Relaxed structures: Ba2TeSe

In Ba2TeSe, every Ba atom was replaced by Ca, Sr or Pb. Each began in the structure of Ba2TeSe, and the atoms and the lattice relaxed within its symmetry.

Ba2TeSe (P4/mmm), relaxed in r2SCAN (VASP):
{"group": "P4/mmm", "cell": {"a": 5.824, "c": 4.125}, "sites": [["Ba", "2f", 0, 0.5, 0], ["Se", "1d", 0.5, 0.5, 0.5], ["Te", "1b", 0, 0, 0.5]]}

Ba2TeSe (P4/mmm), relaxed in PBEsol (VASP):
{"group": "P4/mmm", "cell": {"a": 5.722, "c": 4.053}, "sites": [["Ba", "2f", 0, 0.5, 0], ["Se", "1d", 0.5, 0.5, 0.5], ["Te", "1b", 0, 0, 0.5]]}

Ba2TeSe (P4/mmm), relaxed in LDA (GPAW):
{"group": "P4/mmm", "cell": {"a": 5.679, "c": 4.023}, "sites": [["Ba", "2f", 0, 0.5, 0], ["Se", "1d", 0.5, 0.5, 0.5], ["Te", "1b", 0, 0, 0.5]]}

Ba2TeSe (P4/mmm), relaxed in r2SCAN+rVV10 (VASP):
{"group": "P4/mmm", "cell": {"a": 5.789, "c": 4.099}, "sites": [["Ba", "2f", 0, 0.5, 0], ["Se", "1d", 0.5, 0.5, 0.5], ["Te", "1b", 0, 0, 0.5]]}

Ba2TeSe (P4/mmm), relaxed in SCAN0 (VASP):
{"group": "P4/mmm", "cell": {"a": 5.801, "c": 4.104}, "sites": [["Ba", "2f", 0, 0.5, 0], ["Se", "1d", 0.5, 0.5, 0.5], ["Te", "1b", 0, 0, 0.5]]}

Ba2TeSe (P4/mmm), relaxed in AM05 (SIESTA):
{"group": "P4/mmm", "cell": {"a": 5.783, "c": 4.096}, "sites": [["Ba", "2f", 0, 0.5, 0], ["Se", "1d", 0.5, 0.5, 0.5], ["Te", "1b", 0, 0, 0.5]]}

Ca2TeSe (P4/mmm), unstable to distortion according to a learned potential, relaxed in r2SCAN (VASP):
{"group": "P4/mmm", "cell": {"a": 5.354, "c": 3.798}, "sites": [["Ca", "2f", 0, 0.5, 0], ["Se", "1d", 0.5, 0.5, 0.5], ["Te", "1b", 0, 0, 0.5]]}

Ca2TeSe (P4/mmm), unstable to distortion according to a learned potential, relaxed in PBEsol (VASP):
{"group": "P4/mmm", "cell": {"a": 5.287, "c": 3.75}, "sites": [["Ca", "2f", 0, 0.5, 0], ["Se", "1d", 0.5, 0.5, 0.5], ["Te", "1b", 0, 0, 0.5]]}

Ca2TeSe (P4/mmm), unstable to distortion according to a learned potential, relaxed in LDA (GPAW):
{"group": "P4/mmm", "cell": {"a": 5.217, "c": 3.699}, "sites": [["Ca", "2f", 0, 0.5, 0], ["Se", "1d", 0.5, 0.5, 0.5], ["Te", "1b", 0, 0, 0.5]]}

Ca2TeSe (P4/mmm), unstable to distortion according to a learned potential, relaxed in r2SCAN+rVV10 (VASP):
{"group": "P4/mmm", "cell": {"a": 5.333, "c": 3.784}, "sites": [["Ca", "2f", 0, 0.5, 0], ["Se", "1d", 0.5, 0.5, 0.5], ["Te", "1b", 0, 0, 0.5]]}

Ca2TeSe (P4/mmm), unstable to distortion according to a learned potential, relaxed in AM05 (SIESTA):
{"group": "P4/mmm", "cell": {"a": 5.32, "c": 3.772}, "sites": [["Ca", "2f", 0, 0.5, 0], ["Se", "1d", 0.5, 0.5, 0.5], ["Te", "1b", 0, 0, 0.5]]}

Sr2TeSe (P4/mmm), unstable to distortion according to a learned potential, relaxed in r2SCAN (VASP):
{"group": "P4/mmm", "cell": {"a": 5.588, "c": 3.961}, "sites": [["Se", "1d", 0.5, 0.5, 0.5], ["Sr", "2f", 0, 0.5, 0], ["Te", "1b", 0, 0, 0.5]]}

Sr2TeSe (P4/mmm), unstable to distortion according to a learned potential, relaxed in PBEsol (VASP):
{"group": "P4/mmm", "cell": {"a": 5.512, "c": 3.907}, "sites": [["Se", "1d", 0.5, 0.5, 0.5], ["Sr", "2f", 0, 0.5, 0], ["Te", "1b", 0, 0, 0.5]]}

Sr2TeSe (P4/mmm), unstable to distortion according to a learned potential, relaxed in LDA (GPAW):
{"group": "P4/mmm", "cell": {"a": 5.442, "c": 3.858}, "sites": [["Se", "1d", 0.5, 0.5, 0.5], ["Sr", "2f", 0, 0.5, 0], ["Te", "1b", 0, 0, 0.5]]}

Sr2TeSe (P4/mmm), unstable to distortion according to a learned potential, relaxed in r2SCAN+rVV10 (VASP):
{"group": "P4/mmm", "cell": {"a": 5.561, "c": 3.941}, "sites": [["Se", "1d", 0.5, 0.5, 0.5], ["Sr", "2f", 0, 0.5, 0], ["Te", "1b", 0, 0, 0.5]]}

Sr2TeSe (P4/mmm), unstable to distortion according to a learned potential, relaxed in SCAN0 (VASP):
{"group": "P4/mmm", "cell": {"a": 5.565, "c": 3.942}, "sites": [["Se", "1d", 0.5, 0.5, 0.5], ["Sr", "2f", 0, 0.5, 0], ["Te", "1b", 0, 0, 0.5]]}

Sr2TeSe (P4/mmm), unstable to distortion according to a learned potential, relaxed in AM05 (SIESTA):
{"group": "P4/mmm", "cell": {"a": 5.554, "c": 3.936}, "sites": [["Se", "1d", 0.5, 0.5, 0.5], ["Sr", "2f", 0, 0.5, 0], ["Te", "1b", 0, 0, 0.5]]}

Pb2TeSe (P4/mmm), unstable to distortion according to a learned potential, relaxed in r2SCAN (VASP):
{"group": "P4/mmm", "cell": {"a": 5.495, "c": 3.884}, "sites": [["Pb", "2f", 0, 0.5, 0], ["Se", "1d", 0.5, 0.5, 0.5], ["Te", "1b", 0, 0, 0.5]]}

Pb2TeSe (P4/mmm), unstable to distortion according to a learned potential, relaxed in PBEsol (VASP):
{"group": "P4/mmm", "cell": {"a": 5.39, "c": 3.825}, "sites": [["Pb", "2f", 0, 0.5, 0], ["Se", "1d", 0.5, 0.5, 0.5], ["Te", "1b", 0, 0, 0.5]]}

Pb2TeSe (P4/mmm), unstable to distortion according to a learned potential, relaxed in LDA (GPAW):
{"group": "P4/mmm", "cell": {"a": 5.32, "c": 3.787}, "sites": [["Pb", "2f", 0, 0.5, 0], ["Se", "1d", 0.5, 0.5, 0.5], ["Te", "1b", 0, 0, 0.5]]}

Pb2TeSe (P4/mmm), unstable to distortion according to a learned potential, relaxed in r2SCAN+rVV10 (VASP):
{"group": "P4/mmm", "cell": {"a": 5.451, "c": 3.848}, "sites": [["Pb", "2f", 0, 0.5, 0], ["Se", "1d", 0.5, 0.5, 0.5], ["Te", "1b", 0, 0, 0.5]]}

Pb2TeSe (P4/mmm), unstable to distortion according to a learned potential, relaxed in AM05 (SIESTA):
{"group": "P4/mmm", "cell": {"a": 5.45, "c": 3.875}, "sites": [["Pb", "2f", 0, 0.5, 0], ["Se", "1d", 0.5, 0.5, 0.5], ["Te", "1b", 0, 0, 0.5]]}

Pb2TeSe (P4/mmm), held on the lattice of Ba2TeSe, relaxed in r2SCAN (VASP):
{"group": "P4/mmm", "cell": {"a": 5.824, "c": 4.125}, "sites": [["Pb", "2f", 0, 0.5, 0], ["Se", "1d", 0.5, 0.5, 0.5], ["Te", "1b", 0, 0, 0.5]]}

Pb2TeSe (P4/mmm), held on the lattice of Ba2TeSe, relaxed in PBEsol (VASP):
{"group": "P4/mmm", "cell": {"a": 5.722, "c": 4.053}, "sites": [["Pb", "2f", 0, 0.5, 0], ["Se", "1d", 0.5, 0.5, 0.5], ["Te", "1b", 0, 0, 0.5]]}

Pb2TeSe (P4/mmm), held on the lattice of Ba2TeSe, relaxed in LDA (GPAW):
{"group": "P4/mmm", "cell": {"a": 5.679, "c": 4.024}, "sites": [["Pb", "2f", 0, 0.5, 0], ["Se", "1d", 0.5, 0.5, 0.5], ["Te", "1b", 0, 0, 0.5]]}

Pb2TeSe (P4/mmm), held on the lattice of Ba2TeSe, relaxed in r2SCAN+rVV10 (VASP):
{"group": "P4/mmm", "cell": {"a": 5.788, "c": 4.099}, "sites": [["Pb", "2f", 0, 0.5, 0], ["Se", "1d", 0.5, 0.5, 0.5], ["Te", "1b", 0, 0, 0.5]]}

Pb2TeSe (P4/mmm), held on the lattice of Ba2TeSe, relaxed in AM05 (SIESTA):
{"group": "P4/mmm", "cell": {"a": 5.783, "c": 4.096}, "sites": [["Pb", "2f", 0, 0.5, 0], ["Se", "1d", 0.5, 0.5, 0.5], ["Te", "1b", 0, 0, 0.5]]}
